Relaxed structures: GaBiI

In GaBiI, every Bi atom was replaced by P or Sb. Each began in the structure of GaBiI, and the atoms and the lattice relaxed within its symmetry.

GaSbI (P-3m1), held on the lattice of GaBiI, relaxed in PBE+D3(BJ) (VASP):
{"group": "P-3m1", "cell": {"a": 4.321, "c": 11.339}, "sites": [["Ga", "2d", "1/3", "2/3", 0.9418], ["I", "2d", "1/3", "2/3", 0.3574], ["Sb", "2c", 0, 0, 0.1693]]}
